Relaxed structures: SeO2

In SeO2, every Se atom was replaced by S or Te. Each began in the structure of SeO2, and the atoms and the lattice relaxed within its symmetry.

SeO2 (P42/mbc), relaxed in HSE06+D3 (VASP):
{"group": "P4_2/mbc", "cell": {"a": 8.418, "c": 5.059}, "sites": [["O", "8g", 0.137, 0.363, 0.25], ["O", "8h", 0.0572, 0.8222, 0], ["Se", "8h", 0.1325, 0.2126, 0]]}

SeO2 (P42/mbc), relaxed in optB88-vdW (SIESTA):
{"group": "P4_2/mbc", "cell": {"a": 8.32, "c": 5.236}, "sites": [["O", "8g", 0.1283, 0.3717, 0.25], ["O", "8h", 0.0688, 0.8318, 0], ["Se", "8h", 0.1314, 0.2067, 0]]}

SO2 (P42/mbc), unstable to distortion according to a learned potential, relaxed in HSE06+D3 (VASP) (doubtful: two programs disagree under rev-vdW-DF2):
{"group": "P4_2/mbc", "cell": {"a": 8.527, "c": 4.745}, "sites": [["O", "8g", 0.1342, 0.3658, 0.25], ["O", "8h", 0.0322, 0.8151, 0], ["S", "8h", 0.1285, 0.232, 0]]}

SO2 (P42/mbc), unstable to distortion according to a learned potential, relaxed in optB88-vdW (SIESTA):
{"group": "P4_2/mbc", "cell": {"a": 8.239, "c": 4.912}, "sites": [["O", "8g", 0.1272, 0.3728, 0.25], ["O", "8h", 0.0455, 0.8269, 0], ["S", "8h", 0.1268, 0.2251, 0]]}

TeO2 (P42/mbc), unstable to distortion according to a learned potential, relaxed in HSE06+D3 (VASP):
{"group": "P4_2/mbc", "cell": {"a": 8.532, "c": 5.334}, "sites": [["O", "8g", 0.1435, 0.3565, 0.25], ["O", "8h", 0.0686, 0.831, 0], ["Te", "8h", 0.1444, 0.1939, 0]]}
